Relaxed structures: CoTe

In CoTe, every Te atom was replaced by S or Se. Each began in the structure of CoTe, and the atoms and the lattice relaxed within its symmetry.

CoS (I4/m), relaxed in r2SCAN:
{"group": "I4/m", "cell": {"a": 8.294, "c": 3.179}, "sites": [["Co", "8h", 0.08, 0.1976, 0], ["S", "8h", 0.0913, 0.7463, 0.5]]}

CoS (I4/m), relaxed in PBEsol:
{"group": "I4/m", "cell": {"a": 8.214, "c": 3.143}, "sites": [["Co", "8h", 0.0781, 0.1992, 0], ["S", "8h", 0.0931, 0.7465, 0.5]]}

CoSe (I4/m), relaxed in r2SCAN:
{"group": "I4/m", "cell": {"a": 8.653, "c": 3.397}, "sites": [["Co", "8h", 0.0799, 0.1896, 0], ["Se", "8h", 0.0916, 0.7458, 0.5]]}

CoSe (I4/m), relaxed in PBEsol:
{"group": "I4/m", "cell": {"a": 8.552, "c": 3.374}, "sites": [["Co", "8h", 0.0787, 0.1904, 0], ["Se", "8h", 0.0929, 0.7459, 0.5]]}
